Relaxed structures: Mo2SnSe6

Biaxial strain was applied to Mo2SnSe6 in the (001) plane. Positive strain is tensile. Indices refer to the conventional cell of the ordered crystal (Cm). The atoms and the rest of the lattice relaxed, so that the only stress is the imposed one.

Mo2SnSe6 (Cm), relaxed in rev-vdW-DF2 (VASP):
{"group": "Cm", "cell": {"a": 12.821, "b": 3.409, "c": 10.375, "beta": 116.93}, "sites": [["Mo", "2a", 0.1005, 0, 0.2047], ["Mo", "2a", 0.459, 0, 0.913], ["Se", "2a", 0.0174, 0, 0.7708], ["Se", "2a", 0.0871, 0, 0.4446], ["Se", "2a", 0.1742, 0.5, 0.0811], ["Se", "2a", 0.2901, 0.5, 0.8364], ["Se", "2a", 0.3205, 0, 0.3789], ["Se", "2a", 0.437, 0, 0.1423], ["Sn", "2a", 0.2794, 0.5, 0.5618]]}

Mo2SnSe6 (Cm), -0.8% biaxial strain in the (001) plane, relaxed in r2SCAN+D3(BJ) (VASP):
{"group": "Cm", "cell": {"a": 12.849, "b": 3.394, "c": 10.335, "beta": 117.91}, "sites": [["Mo", "2a", 0.0416, 0.5, 0.0871], ["Mo", "2a", 0.3997, 0.5, 0.7967], ["Se", "2a", 0.0622, 0.5, 0.8583], ["Se", "2a", 0.1777, 0.5, 0.6139], ["Se", "2a", 0.2112, 0, 0.1694], ["Se", "2a", 0.3259, 0, 0.9172], ["Se", "2a", 0.4087, 0.5, 0.5518], ["Se", "2a", 0.486, 0.5, 0.2311], ["Sn", "2a", 0.2218, 0, 0.4408]]}

Mo2SnSe6 (Cm), -0.8% biaxial strain in the (001) plane, relaxed in rev-vdW-DF2 (VASP):
{"group": "Cm", "cell": {"a": 12.719, "b": 3.382, "c": 10.387, "beta": 116.46}, "sites": [["Mo", "2a", 0.1009, 0, 0.2059], ["Mo", "2a", 0.4587, 0, 0.9128], ["Se", "2a", 0.0186, 0, 0.7708], ["Se", "2a", 0.086, 0, 0.4442], ["Se", "2a", 0.1746, 0.5, 0.0807], ["Se", "2a", 0.2889, 0.5, 0.8364], ["Se", "2a", 0.3213, 0, 0.3778], ["Se", "2a", 0.436, 0, 0.142], ["Sn", "2a", 0.2804, 0.5, 0.563]]}

Mo2SnSe6 (Cm), -1.6% biaxial strain in the (001) plane, relaxed in r2SCAN+D3(BJ) (VASP):
{"group": "Cm", "cell": {"a": 12.745, "b": 3.367, "c": 10.337, "beta": 117.47}, "sites": [["Mo", "2a", 0.0418, 0.5, 0.0873], ["Mo", "2a", 0.3994, 0.5, 0.7958], ["Se", "2a", 0.0633, 0.5, 0.8584], ["Se", "2a", 0.177, 0.5, 0.6149], ["Se", "2a", 0.2124, 0, 0.1694], ["Se", "2a", 0.3253, 0, 0.9177], ["Se", "2a", 0.4095, 0.5, 0.5517], ["Se", "2a", 0.485, 0.5, 0.2314], ["Sn", "2a", 0.2208, 0, 0.4397]]}

Mo2SnSe6 (Cm), -1.6% biaxial strain in the (001) plane, relaxed in rev-vdW-DF2 (VASP):
{"group": "Cm", "cell": {"a": 12.616, "b": 3.355, "c": 10.401, "beta": 115.99}, "sites": [["Mo", "2a", 0.1012, 0, 0.2069], ["Mo", "2a", 0.4586, 0, 0.9127], ["Se", "2a", 0.0197, 0, 0.7708], ["Se", "2a", 0.0847, 0, 0.4437], ["Se", "2a", 0.1751, 0.5, 0.0804], ["Se", "2a", 0.2878, 0.5, 0.8366], ["Se", "2a", 0.322, 0, 0.3766], ["Se", "2a", 0.4349, 0, 0.1417], ["Sn", "2a", 0.2814, 0.5, 0.5643]]}

Mo2SnSe6 (Cm), -2.4% biaxial strain in the (001) plane, relaxed in r2SCAN+D3(BJ) (VASP):
{"group": "Cm", "cell": {"a": 12.641, "b": 3.339, "c": 10.336, "beta": 117.05}, "sites": [["Mo", "2a", 0.1008, 0, 0.2049], ["Mo", "2a", 0.458, 0, 0.9128], ["Se", "2a", 0.0159, 0, 0.7683], ["Se", "2a", 0.0898, 0, 0.4484], ["Se", "2a", 0.1753, 0.5, 0.0819], ["Se", "2a", 0.2864, 0.5, 0.8305], ["Se", "2a", 0.3237, 0, 0.3843], ["Se", "2a", 0.4355, 0, 0.1415], ["Sn", "2a", 0.2799, 0.5, 0.5611]]}

Mo2SnSe6 (Cm), -2.4% biaxial strain in the (001) plane, relaxed in rev-vdW-DF2 (VASP):
{"group": "Cm", "cell": {"a": 12.514, "b": 3.327, "c": 10.417, "beta": 115.51}, "sites": [["Mo", "2a", 0.1014, 0, 0.2078], ["Mo", "2a", 0.4585, 0, 0.9127], ["Se", "2a", 0.0209, 0, 0.7708], ["Se", "2a", "1/12", 0, 0.4431], ["Se", "2a", 0.1757, 0.5, 0.08], ["Se", "2a", 0.2868, 0.5, 0.8368], ["Se", "2a", 0.3226, 0, 0.3754], ["Se", "2a", 0.4337, 0, 0.1413], ["Sn", "2a", 0.2824, 0.5, 0.5657]]}

Mo2SnSe6 (Cm), -2.4% biaxial strain in the (001) plane, other dimensions held, relaxed in r2SCAN+D3(BJ) (VASP):
{"group": "Cm", "cell": {"a": 12.642, "b": 3.339, "c": 10.271, "beta": 117.72}, "sites": [["Mo", "2a", 0.0421, 0.5, 0.0872], ["Mo", "2a", 0.3998, 0.5, 0.7965], ["Se", "2a", 0.0652, 0.5, 0.8586], ["Se", "2a", 0.1748, 0.5, 0.6136], ["Se", "2a", 0.2147, 0, 0.1709], ["Se", "2a", 0.3236, 0, 0.9174], ["Se", "2a", 0.4099, 0.5, 0.5506], ["Se", "2a", 0.4842, 0.5, 0.2319], ["Sn", "2a", 0.2204, 0, 0.4396]]}

Mo2SnSe6 (Cm), -2.4% biaxial strain in the (001) plane, other dimensions held, relaxed in rev-vdW-DF2 (VASP):
{"group": "Cm", "cell": {"a": 12.513, "b": 3.327, "c": 10.325, "beta": 116.37}, "sites": [["Mo", "2a", 0.1006, 0, 0.2057], ["Mo", "2a", 0.4584, 0, 0.9129], ["Se", "2a", 0.0203, 0, 0.7699], ["Se", "2a", 0.0846, 0, 0.4453], ["Se", "2a", 0.1773, 0.5, 0.0808], ["Se", "2a", 0.2853, 0.5, 0.8345], ["Se", "2a", 0.3244, 0, 0.3787], ["Se", "2a", 0.4326, 0, 0.1416], ["Sn", "2a", 0.2817, 0.5, 0.5643]]}
